Relaxed structures: BaPtTe

In BaPtTe, a fraction x of the Ba atoms was replaced by Sr. Every composition used one cell of 12 atoms with 4 of these sites, and the atoms and the lattice relaxed.

BaPtTe (Cmcm), relaxed in r2SCAN (our DFT code):
{"group": "Cmcm", "cell": {"a": 4.672, "b": 8.078, "c": 9.288}, "sites": [["Ba", "4a", 0, 0, 0], ["Pt", "4c", 0, 0.3327, 0.25], ["Te", "4c", 0, 0.3335, 0.75]]}

BaPtTe (Cmcm), relaxed in PBEsol (our DFT code):
{"group": "Cmcm", "cell": {"a": 4.613, "b": 7.994, "c": 9.147}, "sites": [["Ba", "4a", 0, 0, 0], ["Pt", "4c", 0, 0.3335, 0.25], ["Te", "4c", 0, 0.3333, 0.75]]}

BaPtTe (Cmcm), relaxed in SOGGA (VASP):
{"group": "Cmcm", "cell": {"a": 4.59, "b": 7.954, "c": 9.087}, "sites": [["Ba", "4a", 0, 0, 0], ["Pt", "4c", 0, 0.3335, 0.25], ["Te", "4c", 0, 0.3333, 0.75]]}

BaPtTe (Cmcm), relaxed in r2SCAN+rVV10 (our DFT code):
{"group": "Cmcm", "cell": {"a": 4.65, "b": 8.046, "c": 9.187}, "sites": [["Ba", "4a", 0, 0, 0], ["Pt", "4c", 0, 0.3329, 0.25], ["Te", "4c", 0, 0.3334, 0.75]]}

BaPtTe (Cmcm), relaxed in HSE06 (our DFT code):
{"group": "Cmcm", "cell": {"a": 4.653, "b": 8.049, "c": 9.268}, "sites": [["Ba", "4a", 0, 0, 0], ["Pt", "4c", 0, 0.3328, 0.25], ["Te", "4c", 0, 0.3333, 0.75]]}

Ba3SrPt4Te4 (C2/m), relaxed in PBEsol (our DFT code):
{"group": "C2/m", "cell": {"a": 19.703, "b": 4.598, "c": 7.975, "beta": 113.85}, "sites": [["Ba", "2d", 0, 0.5, 0.5], ["Ba", "4i", 0.2498, 0, 0.248], ["Pt", "4i", 0.1213, 0.5, 0.2869], ["Pt", "4i", 0.1225, 0, 0.79], ["Sr", "2a", 0, 0, 0], ["Te", "4i", 0.1217, 0.5, 0.9568], ["Te", "4i", 0.1242, 0, 0.456]]}

Ba3SrPt4Te4 (C2/m), relaxed in HSE06 (our DFT code):
{"group": "C2/m", "cell": {"a": 19.948, "b": 4.637, "c": 8.027, "beta": 113.71}, "sites": [["Ba", "2d", 0, 0.5, 0.5], ["Ba", "4i", 0.2499, 0, 0.2487], ["Pt", "4i", 0.1214, 0.5, 0.2872], ["Pt", "4i", 0.1224, 0, 0.7911], ["Sr", "2a", 0, 0, 0], ["Te", "4i", 0.1218, 0.5, 0.9569], ["Te", "4i", 0.1243, 0, 0.4561]]}

BaSrPt2Te2 (Imm2), relaxed in PBEsol (our DFT code):
{"group": "Imm2", "cell": {"a": 4.587, "b": 17.741, "c": 7.955}, "sites": [["Ba", "4d", 0, 0.3749, 0.9982], ["Pt", "2a", 0, 0, 0.3309], ["Pt", "2b", 0, 0.5, 0.3353], ["Pt", "4d", 0, 0.2511, 0.6668], ["Sr", "4d", 0, 0.1246, 0.0013], ["Te", "2a", 0, 0, 0.6698], ["Te", "2b", 0, 0.5, 0.6635], ["Te", "4d", 0, 0.2523, 0.334]]}

BaSrPt2Te2 (Imm2), relaxed in SOGGA (VASP):
{"group": "Imm2", "cell": {"a": 4.564, "b": 17.659, "c": 7.92}, "sites": [["Ba", "4d", 0, 0.3749, 0.0018], ["Pt", "2a", 0, 0, 0.6684], ["Pt", "2b", 0, 0.5, 0.6648], ["Pt", "4d", 0, 0.2509, 0.3334], ["Sr", "4d", 0, 0.1247, 0.9987], ["Te", "2a", 0, 0, 0.3303], ["Te", "2b", 0, 0.5, 0.3363], ["Te", "4d", 0, 0.2523, 0.6662]]}

BaSrPt2Te2 (Imm2), relaxed in r2SCAN+rVV10 (our DFT code):
{"group": "Imm2", "cell": {"a": 4.621, "b": 17.792, "c": 8.001}, "sites": [["Ba", "4d", 0, 0.125, 0.998], ["Pt", "2a", 0, 0, 0.3351], ["Pt", "2b", 0, 0.5, 0.3295], ["Pt", "4d", 0, 0.2489, 0.6673], ["Sr", "4d", 0, 0.3752, 0.0015], ["Te", "2a", 0, 0, 0.6628], ["Te", "2b", 0, 0.5, 0.6708], ["Te", "4d", 0, 0.2474, 0.3341]]}

BaSrPt2Te2 (Imm2), relaxed in HSE06 (our DFT code):
{"group": "Imm2", "cell": {"a": 4.618, "b": 17.994, "c": 8.014}, "sites": [["Ba", "4d", 0, 0.1251, 0.0014], ["Pt", "2a", 0, 0, 0.6638], ["Pt", "2b", 0, 0.5, 0.6696], ["Pt", "4d", 0, 0.2488, 0.3335], ["Sr", "4d", 0, 0.3753, 0.9992], ["Te", "2a", 0, 0, 0.3362], ["Te", "2b", 0, 0.5, 0.33], ["Te", "4d", 0, 0.2476, 0.6662]]}

BaSr3Pt4Te4 (C2/m), relaxed in PBEsol (our DFT code):
{"group": "C2/m", "cell": {"a": 19.132, "b": 4.58, "c": 7.925, "beta": 114.45}, "sites": [["Ba", "2a", 0, 0, 0], ["Pt", "4i", 0.128, 0, 0.7942], ["Pt", "4i", 0.1289, 0.5, 0.2974], ["Sr", "2d", 0, 0.5, 0.5], ["Sr", "4i", 0.2498, 0.5, 0.7484], ["Te", "4i", 0.1264, 0, 0.4615], ["Te", "4i", 0.1285, 0.5, 0.9606]]}

BaSr3Pt4Te4 (C2/m), relaxed in HSE06 (our DFT code):
{"group": "C2/m", "cell": {"a": 19.383, "b": 4.607, "c": 7.981, "beta": 114.29}, "sites": [["Ba", "2a", 0, 0, 0], ["Pt", "4i", 0.1279, 0, 0.7933], ["Pt", "4i", 0.1291, 0.5, 0.2974], ["Sr", "2d", 0, 0.5, 0.5], ["Sr", "4i", 0.2498, 0.5, 0.7489], ["Te", "4i", 0.1262, 0, 0.461], ["Te", "4i", 0.1283, 0.5, 0.9602]]}

SrPtTe (Cmcm), relaxed in r2SCAN (our DFT code):
{"group": "Cmcm", "cell": {"a": 4.609, "b": 7.957, "c": 8.689}, "sites": [["Pt", "4c", 0, 0.3322, 0.25], ["Sr", "4a", 0, 0, 0], ["Te", "4c", 0, 0.3336, 0.75]]}

SrPtTe (Cmcm), relaxed in PBEsol (our DFT code):
{"group": "Cmcm", "cell": {"a": 4.572, "b": 7.896, "c": 8.551}, "sites": [["Pt", "4c", 0, 0.3324, 0.25], ["Sr", "4a", 0, 0, 0], ["Te", "4c", 0, 0.3335, 0.75]]}

SrPtTe (Cmcm), relaxed in HSE06 (our DFT code):
{"group": "Cmcm", "cell": {"a": 4.591, "b": 7.956, "c": 8.682}, "sites": [["Pt", "4c", 0, 0.3334, 0.25], ["Sr", "4a", 0, 0, 0], ["Te", "4c", 0, 0.3333, 0.75]]}
